Relaxed structures from a DFT study of interstitial Si in GeO2 (P42/mnm)

They can include metastable forms and reference structures, such as a clean host or a free molecule. Learned potentials proposed many of the starting structures, and made any amorphous part.

A periodic cell (Ge32O64Si, charge +3, net moment 1 μB), relaxed in HSE06:
97
Lattice="0 8.8233 -5.7402 8.8233 0 -5.7402 -8.8233 0 -5.7402" pbc="T T T"
O 1.035 8.182 -15.786
O 1.33 5.782 -14.372
O -1.339 7.416 -14.363
Ge -0.153 8.78 -14.266
O -0.892 5.252 -12.951
O -3.533 7.949 -12.952
O 0.846 3.544 -12.9
Ge -2.214 6.601 -12.889
Ge 2.198 6.6 -12.917
O 0.823 7.949 -12.907
O 5.29 7.949 -12.881
O -1.339 3.022 -11.476
Ge -4.401 4.392 -11.471
Ge -0.103 4.45 -11.516
O 1.319 5.745 -11.485
O -3.077 5.766 -11.478
O 5.743 5.788 -11.469
O 3.065 7.41 -11.46
O -5.754 7.454 -11.479
O -1.354 7.46 -11.486
Ge -4.339 8.756 -11.527
Ge -0.017 8.812 -11.467
Ge 4.398 8.809 -11.465
O -0.869 0.802 -10.047
Si 1.914 0.872 -10.047
Ge -2.233 2.198 -10.045
Ge 2.461 3.289 -10.047
O -3.546 3.553 -10.046
O 0.753 3.648 -10.047
O 5.253 3.566 -10.047
O 3.379 5.02 -10.046
O -5.252 5.223 -10.046
O -0.915 5.278 -10.047
Ge -6.535 6.512 -10.045
Ge -2.216 6.614 -10.048
Ge 6.615 6.599 -10.048
Ge 2.121 6.652 -10.045
O -3.532 7.961 -10.047
O 0.834 7.973 -10.046
O 5.28 7.959 -10.047
O -3.073 1.339 -8.61
O 1.311 1.258 -8.559
O 5.714 1.357 -8.617
O -5.751 3.038 -8.627
O -1.337 3.023 -8.617
Ge -4.401 4.392 -8.621
Ge -0.103 4.45 -8.578
O 1.319 5.743 -8.607
O -3.076 5.768 -8.615
O 5.745 5.79 -8.623
O 3.067 7.411 -8.634
O -5.752 7.455 -8.614
O -1.356 7.459 -8.607
Ge -4.339 8.755 -8.566
Ge -0.016 8.812 -8.625
Ge 4.398 8.809 -8.628
Ge 4.536 4.441 -8.531
O 3.168 3.107 -8.432
O -5.285 0.806 -7.172
O 3.538 0.806 -7.181
Ge -6.615 2.19 -7.227
Ge -2.221 2.196 -7.179
Ge 6.602 2.197 -7.177
O 0.845 3.544 -7.193
O -3.488 3.582 -7.215
O -5.24 5.277 -7.197
O 3.584 5.277 -7.155
Ge -2.214 6.601 -7.2
Ge 2.199 6.601 -7.179
O 0.823 7.949 -7.185
O -0.909 0.836 -7.142
Ge 2.208 2.19 -7.123
O 5.335 3.582 -7.137
O -0.892 5.252 -7.142
O -5.653 3.105 -5.919
O -7.513 1.257 -5.793
Ge -4.288 4.44 -5.821
Ge -0.153 8.78 -5.827
O 1.332 1.34 -5.738
O 5.752 1.34 -5.743
O -3.108 1.359 -5.735
O -1.363 3.036 -5.739
O 3.074 3.039 -5.726
Ge -0.004 4.379 -5.729
O 1.332 5.782 -5.721
O -1.337 7.418 -5.73
O -5.293 0.718 -4.307
O -0.877 0.833 -4.306
O 3.533 0.822 -4.307
Ge -2.205 2.187 -4.304
Ge 2.206 2.191 -4.308
O 0.863 3.548 -4.307
O -0.876 5.239 -4.306
O 1.334 1.341 -2.874
O -1.361 3.038 -2.873
Ge -0.003 4.378 -2.884
O -0.908 0.837 -1.47

A periodic cell (Ge32O64Si, charge +2), relaxed in HSE06:
97
Lattice="0 8.8233 -5.7402 8.8233 0 -5.7402 -8.8233 0 -5.7402" pbc="T T T"
O 1.046 8.213 -15.786
O 1.326 5.782 -14.377
O -1.337 7.423 -14.367
Ge -0.126 8.776 -14.268
O -3.53 7.947 -12.951
O 0.833 3.546 -12.908
O -0.893 5.256 -12.95
Ge -2.213 6.601 -12.894
Ge 2.199 6.599 -12.916
O 0.81 7.92 -12.893
O 5.293 7.947 -12.882
O -1.336 3.031 -11.476
Ge -4.402 4.397 -11.472
Ge -0.094 4.46 -11.511
O -3.073 5.765 -11.482
O 1.32 5.757 -11.495
O 5.746 5.781 -11.467
O -5.746 7.436 -11.492
O 3.069 7.419 -11.459
O -1.356 7.459 -11.488
Ge -4.346 8.742 -11.52
Ge -0.014 8.805 -11.468
Ge 4.398 8.812 -11.468
O -0.858 0.815 -10.047
Si 1.931 1.01 -10.047
Ge -2.22 2.199 -10.047
Ge 2.436 3.137 -10.047
O -3.544 3.554 -10.046
O 5.241 3.552 -10.046
O 0.76 3.734 -10.046
O 3.389 5.027 -10.047
O -5.256 5.233 -10.047
O -0.931 5.293 -10.046
Ge -6.545 6.538 -10.047
Ge -2.215 6.612 -10.046
Ge 2.14 6.629 -10.047
Ge 6.612 6.599 -10.046
O -3.51 7.941 -10.047
O 0.84 7.963 -10.046
O 5.28 7.961 -10.047
O -3.069 1.342 -8.613
O 5.714 1.348 -8.618
O -5.754 3.042 -8.634
O -1.336 3.03 -8.617
Ge -4.402 4.398 -8.621
Ge -0.094 4.46 -8.582
O -3.074 5.765 -8.61
O 1.321 5.756 -8.598
O 5.745 5.781 -8.626
O -5.745 7.436 -8.6
O 3.069 7.418 -8.633
O -1.356 7.459 -8.604
Ge -4.346 8.742 -8.573
Ge -0.014 8.805 -8.625
Ge 4.399 8.812 -8.625
O 1.306 1.197 -8.493
Ge 4.506 4.442 -8.538
O 3.145 3.176 -8.383
O -5.271 0.812 -7.175
O 3.552 0.812 -7.179
Ge -6.615 2.194 -7.225
Ge -2.221 2.196 -7.177
Ge 6.602 2.196 -7.175
O 0.833 3.546 -7.184
O -3.487 3.584 -7.214
O -5.227 5.302 -7.209
Ge -2.213 6.601 -7.199
Ge 2.199 6.599 -7.177
O 0.81 7.919 -7.2
O -0.916 0.826 -7.141
Ge 2.208 2.193 -7.127
O 5.336 3.584 -7.139
O -0.893 5.256 -7.143
O 3.597 5.303 -7.143
O -5.676 3.175 -5.969
O -7.517 1.196 -5.86
Ge -4.316 4.443 -5.815
Ge -0.126 8.776 -5.825
O -3.11 1.348 -5.734
O 1.338 1.338 -5.732
O 5.754 1.342 -5.74
O -1.366 3.035 -5.737
O 3.069 3.041 -5.718
Ge -0.005 4.379 -5.729
O 1.325 5.782 -5.716
O -1.337 7.423 -5.725
O -5.287 0.616 -4.306
O -0.875 0.831 -4.306
O 3.541 0.826 -4.307
Ge -2.217 2.184 -4.307
Ge 2.204 2.19 -4.306
O 0.855 3.544 -4.306
O -0.88 5.237 -4.306
O 1.338 1.338 -2.879
O -1.367 3.034 -2.876
Ge -0.005 4.379 -2.883
O -0.916 0.827 -1.472

A periodic cell (Ge32O64Si, charge +1, net moment 1 μB), relaxed in HSE06:
97
Lattice="0 8.8233 -5.7402 8.8233 0 -5.7402 -8.8233 0 -5.7402" pbc="T T T"
O 1.05 8.202 -15.786
O 1.325 5.78 -14.375
O -1.334 7.424 -14.366
Ge -0.125 8.777 -14.27
O -3.526 7.946 -12.951
O 0.838 3.544 -12.906
O -0.899 5.257 -12.95
Ge -2.213 6.601 -12.89
Ge 2.198 6.599 -12.915
O 0.814 7.921 -12.893
O 5.297 7.946 -12.882
O -1.333 3.033 -11.476
Ge -4.403 4.398 -11.471
Ge -0.093 4.461 -11.513
O -3.077 5.764 -11.477
O 1.314 5.756 -11.496
O 5.742 5.781 -11.469
O -5.739 7.436 -11.495
O 3.071 7.419 -11.46
O -1.352 7.46 -11.484
Ge -4.347 8.741 -11.521
Ge -0.013 8.805 -11.466
Ge 4.397 8.812 -11.467
O -0.865 0.817 -10.046
Si 1.927 1 -10.047
Ge -2.221 2.198 -10.047
Ge 2.441 3.15 -10.046
O 5.246 3.55 -10.046
O -3.541 3.553 -10.046
O 0.762 3.736 -10.046
O 3.385 5.035 -10.047
O -5.26 5.235 -10.046
O -0.931 5.291 -10.046
Ge -6.547 6.543 -10.047
Ge -2.214 6.613 -10.046
Ge 2.142 6.626 -10.047
Ge 6.613 6.6 -10.046
O -3.508 7.942 -10.047
O 0.843 7.96 -10.046
O 5.283 7.961 -10.047
O -3.073 1.343 -8.611
O 5.71 1.347 -8.616
O -5.75 3.045 -8.634
O -1.333 3.033 -8.617
Ge -4.403 4.398 -8.622
Ge -0.093 4.461 -8.579
O -3.078 5.764 -8.616
O 1.315 5.755 -8.597
O 5.742 5.781 -8.624
O -5.739 7.435 -8.597
O 3.071 7.419 -8.633
O -1.352 7.461 -8.609
Ge -4.347 8.741 -8.572
Ge -0.013 8.805 -8.626
Ge 4.397 8.812 -8.626
O 1.302 1.198 -8.498
Ge 4.506 4.443 -8.538
O 3.151 3.175 -8.387
O -5.275 0.813 -7.174
O 3.548 0.813 -7.18
Ge -6.615 2.193 -7.227
Ge -2.221 2.196 -7.177
Ge 6.603 2.196 -7.175
O 0.837 3.543 -7.186
O -3.485 3.585 -7.214
O -5.232 5.301 -7.209
Ge -2.213 6.601 -7.203
Ge 2.198 6.599 -7.177
O 0.813 7.92 -7.2
O -0.917 0.826 -7.142
Ge 2.208 2.193 -7.125
O 5.338 3.585 -7.139
O -0.899 5.257 -7.143
O 3.592 5.301 -7.143
O -5.671 3.174 -5.965
O -7.521 1.197 -5.855
Ge -4.317 4.443 -5.814
Ge -0.125 8.776 -5.823
O -3.114 1.347 -5.737
O 1.333 1.335 -5.732
O 5.75 1.343 -5.741
O -1.363 3.035 -5.738
O 3.073 3.044 -5.719
Ge -0.004 4.379 -5.73
O 1.324 5.78 -5.717
O -1.334 7.423 -5.727
O -5.291 0.612 -4.306
O -0.88 0.832 -4.306
O 3.537 0.829 -4.306
Ge -2.217 2.184 -4.306
Ge 2.204 2.19 -4.306
O 0.858 3.542 -4.306
O -0.883 5.237 -4.306
O 1.333 1.335 -2.88
O -1.363 3.035 -2.875
Ge -0.003 4.379 -2.882
O -0.917 0.826 -1.47

A periodic cell (Ge32O64Si, charge +3, net moment 1 μB), relaxed in HSE06:
97
Lattice="0 8.8233 -5.7402 8.8233 0 -5.7402 -8.8233 0 -5.7402" pbc="T T T"
O 0.811 7.945 -15.796
O 1.328 5.757 -14.359
O -1.381 7.47 -14.372
Ge -0.028 8.657 -14.28
O -0.872 5.275 -12.958
O -3.54 7.953 -12.959
O 0.857 3.553 -12.904
Ge -2.204 6.611 -12.9
Ge 2.193 6.602 -12.927
O 0.867 7.932 -12.899
O 5.284 7.954 -12.902
O 1.261 1.341 -11.464
O -1.34 3.054 -11.483
Ge -0.043 4.486 -11.536
O 1.357 5.735 -11.482
O -3.071 5.761 -11.491
O -5.785 7.455 -11.49
O -1.338 7.459 -11.491
O 3.06 7.458 -11.502
O 7.442 7.468 -11.488
Ge -4.388 8.686 -11.534
Ge 0.013 8.811 -11.487
O -0.729 1 -10.063
Si 0.686 1.932 -10.06
Ge -2.34 2.288 -10.062
Ge 3.781 2.395 -10.064
O 0.794 3.529 -10.062
O 5.206 3.502 -10.064
O -3.589 3.588 -10.06
O -5.288 5.262 -10.06
O -0.86 5.271 -10.06
O 3.588 5.291 -10.061
Ge -6.633 6.579 -10.059
Ge -2.2 6.603 -10.061
Ge 2.199 6.635 -10.06
Ge 6.612 6.618 -10.06
O -3.537 7.93 -10.06
O 0.865 7.965 -10.061
O 5.262 7.968 -10.06
O 1.252 1.34 -8.651
O 5.675 1.385 -8.67
O -3.072 1.355 -8.633
O -1.337 3.05 -8.64
O -5.762 3.058 -8.618
O 3.136 3.113 -8.597
Ge -4.434 4.419 -8.634
Ge -0.043 4.487 -8.585
O 1.357 5.735 -8.639
O -3.07 5.762 -8.63
O 5.784 5.775 -8.624
O -5.783 7.453 -8.629
O -1.338 7.459 -8.629
O 3.06 7.459 -8.618
Ge -4.388 8.687 -8.586
Ge 0.014 8.81 -8.632
Ge 4.429 4.588 -8.54
O -5.291 0.833 -7.154
O -0.89 0.808 -7.179
O 3.531 0.834 -7.226
Ge -6.614 2.21 -7.197
Ge -2.225 2.204 -7.192
Ge 2.207 2.209 -7.184
Ge 6.593 2.208 -7.19
O -3.54 3.601 -7.201
O 0.858 3.555 -7.217
O 5.279 3.602 -7.182
O -5.282 5.304 -7.228
O -0.872 5.274 -7.162
O 3.538 5.305 -7.15
Ge -2.202 6.613 -7.22
Ge 2.19 6.606 -7.192
O 0.864 7.932 -7.22
O 1.338 1.347 -5.771
O -1.351 3.038 -5.757
O -5.687 3.112 -5.788
O 3.061 3.057 -5.762
Ge -4.388 4.586 -5.84
O -3.038 5.776 -5.756
O 1.328 5.758 -5.759
Ge -0.036 8.665 -5.838
Ge 4.382 0 -5.745
O -3.151 1.383 -5.708
O 5.751 1.354 -5.748
Ge 0.009 4.401 -5.744
Ge 4.387 4.42 -5.746
O -5.3 0.706 -4.318
O -0.843 0.813 -4.32
O 3.537 0.855 -4.32
Ge -2.069 2.134 -4.321
Ge 2.198 2.201 -4.32
O 0.849 3.538 -4.32
O -0.875 5.253 -4.32
Ge 4.382 0 -2.895
O 1.34 1.346 -2.868
O -1.354 3.042 -2.885
Ge 0.009 4.399 -2.895
O -0.89 0.812 -1.466

A periodic cell (Ge32O64Si), relaxed in HSE06:
97
Lattice="0 8.8233 -5.7402 8.8233 0 -5.7402 -8.8233 0 -5.7402" pbc="T T T"
O 0.867 8.005 -15.793
O -1.344 7.444 -14.367
O 3.049 7.47 -14.348
Ge -0.038 8.79 -14.336
O -0.923 5.327 -12.974
Ge -2.211 6.611 -12.929
Ge 2.197 6.612 -12.911
O -3.493 7.893 -12.936
O 0.815 7.925 -12.907
O 5.304 7.913 -12.886
O 0.758 3.73 -12.74
O 0.713 1.422 -11.717
Si 1.589 2.796 -11.483
O -1.445 3.092 -11.497
Ge -4.394 4.417 -11.488
Ge 4.439 4.526 -11.476
Ge -0.232 4.628 -11.481
O -3.055 5.747 -11.485
O 1.306 5.835 -11.464
O -1.354 7.442 -11.478
O -5.747 7.466 -11.484
O 3.066 7.474 -11.488
Ge -4.296 8.692 -11.481
Ge -0.026 8.785 -11.475
Ge 4.409 8.807 -11.481
Ge 8.685 8.78 -11.486
O 3.01 3.609 -11.247
O 0.679 3.649 -10.221
Ge -2.219 2.196 -10.051
O -3.535 3.578 -10.054
O -5.264 5.275 -10.061
O 5.304 7.912 -10.076
O -0.963 0.788 -9.977
O 5.287 3.577 -10.035
O -0.939 5.312 -9.988
O 3.693 5.464 -9.956
Ge -6.625 6.621 -10.044
Ge -2.221 6.601 -10.034
Ge 2.216 6.617 -10.043
Ge 6.639 6.561 -10.033
O -3.498 7.889 -10.026
O 0.828 7.946 -10.042
Ge 2.45 1.853 -9.754
O -5.682 3.024 -8.781
Ge 4.493 8.717 -8.672
O -3.08 1.348 -8.613
O 5.723 1.371 -8.625
O -1.344 3.055 -8.611
Ge -4.399 4.426 -8.625
Ge -0.001 4.39 -8.617
Ge 4.417 4.424 -8.609
O -7.489 5.744 -8.613
O -3.058 5.739 -8.594
O 1.35 5.714 -8.626
O 5.791 5.74 -8.608
O -1.345 7.416 -8.615
O 3.026 7.49 -8.598
Ge -4.322 8.726 -8.55
Ge -0.037 8.795 -8.614
O 3.099 3.013 -8.504
O 1.362 1.249 -8.435
Ge -6.297 1.929 -7.471
O -5.107 0.666 -7.222
O -0.887 0.829 -7.16
O 3.592 0.812 -7.172
Ge -2.226 2.196 -7.179
Ge 6.601 2.175 -7.178
O -3.6 3.532 -7.173
O 0.854 3.539 -7.18
O 5.268 3.563 -7.18
O -0.841 5.238 -7.178
O -5.23 5.343 -7.239
O 3.551 5.268 -7.168
Ge -2.17 6.576 -7.189
Ge 2.184 6.613 -7.181
O 0.823 7.943 -7.183
Ge 2.21 2.196 -7.107
O -3.01 5.736 -5.754
O -3.075 1.321 -5.738
O 1.343 1.322 -5.74
O 5.741 1.329 -5.733
O -1.364 3.046 -5.745
O 3.071 3.047 -5.742
Ge 0.003 4.39 -5.741
O 1.343 5.761 -5.738
O -1.341 7.397 -5.728
Ge 2.197 2.183 -4.376
O -5.097 0.677 -4.261
O -0.88 0.837 -4.316
O 3.58 0.8 -4.31
Ge -2.219 2.211 -4.3
O 0.858 3.542 -4.302
O -0.848 5.231 -4.304
O 1.372 1.289 -2.986
O -1.312 3.037 -2.852
Ge 0.004 4.395 -2.865
O -1.09 0.683 -1.533

A periodic cell (Ge32O64Si, charge +4), relaxed in DD-RSH-CAM:
97
Lattice="0 8.8233 -5.7402 8.8233 0 -5.7402 -8.8233 0 -5.7402" pbc="T T T"
O 0.796 7.954 -15.8
O -1.388 7.465 -14.372
Ge -0.038 8.651 -14.28
O -0.865 5.272 -12.96
O -3.553 7.949 -12.959
O 0.843 3.553 -12.906
Ge -2.205 6.609 -12.899
Ge 2.195 6.604 -12.929
O 0.859 7.928 -12.905
O 5.27 7.949 -12.901
O 1.265 1.349 -11.463
O -1.361 3.056 -11.483
Ge -0.047 4.487 -11.538
O 1.362 5.733 -11.482
O -3.061 5.76 -11.493
O -5.788 7.462 -11.486
O -1.347 7.457 -11.495
O 3.05 7.455 -11.501
O 7.436 7.466 -11.489
Ge -4.383 8.69 -11.536
Ge 0.018 8.803 -11.49
Ge 4.383 8.822 -11.484
O -0.713 0.994 -10.06
Si 0.683 1.922 -10.06
Ge -2.351 2.297 -10.06
Ge 3.72 2.428 -10.061
O 0.753 3.516 -10.06
O 5.163 3.482 -10.06
O -3.607 3.585 -10.06
O -5.279 5.262 -10.061
O -0.853 5.27 -10.06
O 3.598 5.282 -10.061
Ge -6.624 6.578 -10.059
Ge -2.2 6.603 -10.06
Ge 2.196 6.63 -10.06
Ge 6.611 6.617 -10.061
O -3.546 7.929 -10.06
O 0.858 7.959 -10.06
O 5.255 7.968 -10.06
O 1.265 1.35 -8.657
O -3.062 1.356 -8.633
O -5.776 3.058 -8.616
O -1.361 3.056 -8.637
O 3.122 3.115 -8.582
Ge -4.438 4.421 -8.633
Ge -0.047 4.486 -8.583
O 1.362 5.732 -8.638
O -7.484 5.761 -8.623
O -3.06 5.76 -8.628
O 5.791 5.773 -8.627
O -5.788 7.462 -8.635
O -1.347 7.457 -8.626
O 3.05 7.456 -8.62
Ge -4.383 8.69 -8.585
Ge 0.018 8.803 -8.631
Ge 4.383 8.822 -8.636
Ge 4.441 4.587 -8.539
O -5.279 0.836 -7.154
O -0.864 0.805 -7.188
O 3.545 0.836 -7.227
Ge -6.624 2.207 -7.201
Ge -2.225 2.206 -7.189
Ge 2.199 2.206 -7.179
Ge 6.599 2.206 -7.192
O -3.556 3.601 -7.196
O 0.844 3.553 -7.215
O 5.267 3.601 -7.185
O -5.271 5.309 -7.225
O -0.865 5.272 -7.161
O 3.552 5.309 -7.155
Ge -2.204 6.61 -7.221
Ge 2.195 6.604 -7.193
O 0.859 7.928 -7.215
O 1.35 1.343 -5.772
O -1.361 3.038 -5.75
O -5.702 3.114 -5.799
O 3.049 3.059 -5.766
Ge -4.382 4.588 -5.841
O -3.032 5.773 -5.753
O 1.34 5.762 -5.758
Ge -0.038 8.652 -5.84
O -3.1 1.364 -5.723
O 5.761 1.355 -5.748
Ge 0.008 4.401 -5.742
Ge 4.386 4.421 -5.747
O -5.236 0.74 -4.32
O -0.821 0.811 -4.32
O 3.549 0.856 -4.32
Ge -2.062 2.111 -4.32
Ge 2.2 2.202 -4.322
O 0.842 3.54 -4.32
O -0.866 5.255 -4.32
O 1.351 1.343 -2.87
O -3.098 1.363 -2.916
O -1.361 3.038 -2.89
Ge 0.008 4.401 -2.898
O -0.863 0.806 -1.453

A periodic cell (Ge32O64Si, charge +3, net moment 1 μB), relaxed in DD-RSH-CAM:
97
Lattice="0 8.8233 -5.7402 8.8233 0 -5.7402 -8.8233 0 -5.7402" pbc="T T T"
O 1.04 8.197 -15.786
O -1.345 7.425 -14.363
Ge -0.148 8.78 -14.267
O -0.889 5.254 -12.951
O 0.838 3.546 -12.902
Ge -2.214 6.603 -12.893
Ge 2.199 6.599 -12.915
O -3.539 7.948 -12.949
O 0.812 7.947 -12.906
O 5.285 7.948 -12.884
O -1.344 3.032 -11.474
Ge -4.4 4.39 -11.473
Ge -0.101 4.454 -11.519
O -3.068 5.765 -11.48
O 1.318 5.755 -11.489
O 5.753 5.783 -11.469
O -5.748 7.441 -11.483
O 3.057 7.415 -11.46
O -1.362 7.458 -11.485
Ge -4.343 8.753 -11.525
Ge -0.017 8.813 -11.471
Ge 4.399 8.811 -11.466
O -0.865 0.801 -10.046
Si 1.914 0.876 -10.046
Ge -2.231 2.2 -10.048
Ge 2.459 3.304 -10.046
O -3.551 3.552 -10.046
O 5.252 3.567 -10.046
O 0.764 3.688 -10.046
O 3.383 5.009 -10.047
O -5.245 5.22 -10.047
O -0.915 5.277 -10.046
Ge -6.526 6.506 -10.048
Ge -2.215 6.612 -10.045
Ge 6.615 6.6 -10.045
Ge 2.112 6.66 -10.048
O -3.533 7.957 -10.046
O 0.828 7.977 -10.046
O 5.271 7.957 -10.046
O 1.318 1.246 -8.559
O -3.064 1.343 -8.611
O 5.724 1.351 -8.618
O -5.756 3.036 -8.626
O -1.345 3.031 -8.619
Ge -4.4 4.39 -8.621
Ge -0.102 4.455 -8.573
O -7.481 5.778 -8.632
O -3.07 5.764 -8.613
O 1.319 5.757 -8.604
O 5.751 5.782 -8.624
O -5.748 7.439 -8.609
O 3.055 7.414 -8.633
O -1.361 7.46 -8.607
Ge -4.343 8.753 -8.568
Ge -0.017 8.813 -8.623
Ge 4.399 8.811 -8.627
Ge 4.535 4.438 -8.53
O 3.15 3.124 -8.432
O -5.273 0.809 -7.173
O 3.55 0.81 -7.18
Ge -6.615 2.189 -7.228
Ge -2.219 2.195 -7.176
Ge 6.604 2.195 -7.173
O 0.838 3.546 -7.19
O -3.498 3.573 -7.214
O -5.229 5.275 -7.198
O 3.594 5.275 -7.155
Ge -2.214 6.603 -7.204
Ge 2.199 6.599 -7.174
O 0.811 7.946 -7.186
O -0.905 0.835 -7.145
Ge 2.208 2.189 -7.127
O 5.326 3.573 -7.139
O -0.889 5.255 -7.141
O -5.673 3.123 -5.921
O -7.505 1.246 -5.795
Ge -4.287 4.438 -5.822
Ge -0.15 8.78 -5.826
O -3.102 1.349 -5.735
O 1.341 1.342 -5.737
O 5.758 1.341 -5.741
O -1.368 3.035 -5.739
O 3.066 3.035 -5.726
Ge -0.003 4.378 -5.729
O 1.341 5.777 -5.72
O -1.347 7.423 -5.73
O -5.302 0.687 -4.306
O -0.87 0.833 -4.306
O 3.543 0.822 -4.306
Ge -2.206 2.182 -4.308
Ge 2.205 2.19 -4.304
O 0.853 3.547 -4.306
O -0.87 5.24 -4.306
O 1.339 1.341 -2.874
O -1.37 3.033 -2.873
Ge -0.004 4.378 -2.884
O -0.905 0.835 -1.468

A periodic cell (Ge32O64Si, charge +2), relaxed in DD-RSH-CAM:
97
Lattice="0 8.8233 -5.7402 8.8233 0 -5.7402 -8.8233 0 -5.7402" pbc="T T T"
O 1.042 8.219 -15.786
O -1.343 7.427 -14.367
Ge -0.12 8.779 -14.27
O -3.536 7.946 -12.95
O 0.826 3.549 -12.909
O -0.888 5.257 -12.95
Ge -2.213 6.602 -12.896
Ge 2.199 6.599 -12.915
O 0.803 7.921 -12.892
O 5.287 7.946 -12.882
O -1.341 3.035 -11.476
Ge -4.4 4.397 -11.474
Ge -0.094 4.464 -11.512
O -3.067 5.764 -11.484
O 1.322 5.764 -11.498
O 5.753 5.779 -11.467
O -5.748 7.429 -11.495
O 3.062 7.42 -11.46
O -1.363 7.457 -11.489
Ge -4.348 8.74 -11.519
Ge -0.016 8.805 -11.469
Ge 4.4 8.812 -11.467
O -0.854 0.818 -10.047
Si 1.933 1.001 -10.046
Ge -2.219 2.201 -10.047
Ge 2.432 3.151 -10.046
O -3.55 3.554 -10.046
O 5.238 3.551 -10.046
O 0.766 3.758 -10.046
O 3.398 5.027 -10.047
O -5.248 5.23 -10.047
O -0.929 5.294 -10.046
Ge -6.539 6.533 -10.047
Ge -2.216 6.611 -10.046
Ge 2.136 6.633 -10.047
Ge 6.613 6.6 -10.046
O -3.516 7.938 -10.046
O 0.834 7.965 -10.046
O 5.274 7.96 -10.046
O -3.061 1.344 -8.613
O 5.721 1.344 -8.62
O -5.76 3.04 -8.634
O -1.342 3.035 -8.617
Ge -4.4 4.397 -8.619
Ge -0.093 4.464 -8.58
O -7.489 5.781 -8.636
O -3.068 5.763 -8.608
O 1.323 5.764 -8.595
O 5.752 5.779 -8.626
O -5.747 7.428 -8.598
O 3.061 7.42 -8.633
O -1.363 7.458 -8.604
Ge -4.347 8.74 -8.573
Ge -0.016 8.805 -8.624
Ge 4.4 8.812 -8.626
O 1.318 1.189 -8.493
Ge 4.503 4.441 -8.539
O 3.131 3.182 -8.385
O -5.262 0.812 -7.175
O 3.561 0.813 -7.178
Ge -6.616 2.192 -7.228
Ge -2.22 2.195 -7.176
Ge 6.603 2.195 -7.175
O 0.825 3.549 -7.183
O -3.498 3.578 -7.211
O -5.221 5.299 -7.209
Ge -2.213 6.602 -7.198
Ge 2.199 6.599 -7.176
O 0.802 7.92 -7.201
O -0.909 0.827 -7.142
Ge 2.208 2.192 -7.126
O 5.325 3.578 -7.142
O -0.888 5.257 -7.143
O 3.603 5.3 -7.143
O -5.692 3.181 -5.968
O -7.504 1.188 -5.861
Ge -4.32 4.441 -5.814
Ge -0.121 8.779 -5.823
O -3.104 1.344 -5.733
O 1.344 1.339 -5.732
O 5.761 1.344 -5.739
O -1.373 3.033 -5.737
O 3.062 3.04 -5.719
Ge -0.005 4.379 -5.729
O 1.333 5.78 -5.716
O -1.344 7.427 -5.726
O -5.291 0.597 -4.306
O -0.87 0.83 -4.307
O 3.549 0.826 -4.306
Ge -2.218 2.182 -4.307
Ge 2.204 2.19 -4.306
O 0.847 3.545 -4.306
O -0.874 5.238 -4.306
O 1.343 1.338 -2.881
O -1.373 3.033 -2.875
Ge -0.005 4.379 -2.883
O -0.909 0.827 -1.471

A periodic cell (Ge32O64Si, charge +1, net moment 1 μB), relaxed in DD-RSH-CAM:
97
Lattice="0 8.8233 -5.7402 8.8233 0 -5.7402 -8.8233 0 -5.7402" pbc="T T T"
O 1.049 8.216 -15.786
O -1.341 7.427 -14.366
Ge -0.122 8.778 -14.269
O -3.532 7.945 -12.951
O 0.829 3.546 -12.907
O -0.892 5.259 -12.949
Ge -2.213 6.602 -12.894
Ge 2.199 6.599 -12.915
O 0.806 7.92 -12.892
O 5.291 7.945 -12.882
O -1.338 3.037 -11.476
Ge -4.402 4.398 -11.473
Ge -0.093 4.465 -11.512
O -3.07 5.763 -11.48
O 1.318 5.762 -11.5
O 5.75 5.779 -11.468
O -5.742 7.431 -11.497
O 3.064 7.421 -11.46
O -1.36 7.459 -11.485
Ge -4.348 8.739 -11.521
Ge -0.014 8.804 -11.467
Ge 4.399 8.813 -11.467
O -0.857 0.82 -10.046
Si 1.932 1.004 -10.046
Ge -2.218 2.2 -10.046
Ge 2.434 3.145 -10.046
O 5.242 3.549 -10.046
O -3.548 3.554 -10.046
O 0.769 3.758 -10.047
O 3.39 5.027 -10.047
O -5.252 5.233 -10.046
O -0.931 5.293 -10.046
Ge -6.543 6.539 -10.046
Ge -2.216 6.612 -10.046
Ge 2.139 6.628 -10.046
Ge 6.613 6.6 -10.046
O -3.515 7.939 -10.046
O 0.838 7.961 -10.046
O 5.276 7.96 -10.047
O -3.064 1.343 -8.612
O 5.717 1.343 -8.619
O -5.758 3.043 -8.634
O -1.338 3.037 -8.617
Ge -4.402 4.398 -8.62
Ge -0.093 4.465 -8.581
O -7.492 5.78 -8.635
O -3.071 5.763 -8.613
O 1.318 5.761 -8.593
O 5.75 5.779 -8.625
O -5.742 7.43 -8.595
O 3.064 7.421 -8.633
O -1.36 7.459 -8.608
Ge -4.348 8.739 -8.572
Ge -0.015 8.804 -8.625
Ge 4.399 8.812 -8.626
O 1.311 1.186 -8.496
Ge 4.505 4.442 -8.538
O 3.137 3.184 -8.387
O -5.267 0.815 -7.174
O 3.557 0.815 -7.179
Ge -6.615 2.193 -7.227
Ge -2.22 2.195 -7.177
Ge 6.603 2.195 -7.176
O 0.829 3.546 -7.185
O -3.496 3.578 -7.212
O -5.224 5.3 -7.209
Ge -2.213 6.602 -7.199
Ge 2.199 6.599 -7.177
O 0.806 7.919 -7.201
O -0.911 0.828 -7.141
Ge 2.208 2.193 -7.126
O 5.328 3.578 -7.141
O -0.892 5.259 -7.144
O 3.6 5.301 -7.143
O -5.685 3.183 -5.965
O -7.511 1.186 -5.857
Ge -4.318 4.442 -5.814
Ge -0.122 8.778 -5.824
O -3.107 1.343 -5.734
O 1.34 1.336 -5.733
O 5.759 1.343 -5.74
O -1.37 3.034 -5.738
O 3.066 3.043 -5.719
Ge -0.005 4.38 -5.729
O 1.331 5.78 -5.718
O -1.341 7.427 -5.726
O -5.295 0.594 -4.306
O -0.873 0.832 -4.306
O 3.544 0.828 -4.306
Ge -2.219 2.183 -4.306
Ge 2.203 2.19 -4.306
O 0.851 3.542 -4.306
O -0.876 5.239 -4.306
O 1.34 1.336 -2.88
O -1.37 3.034 -2.874
Ge -0.004 4.38 -2.883
O -0.911 0.828 -1.471
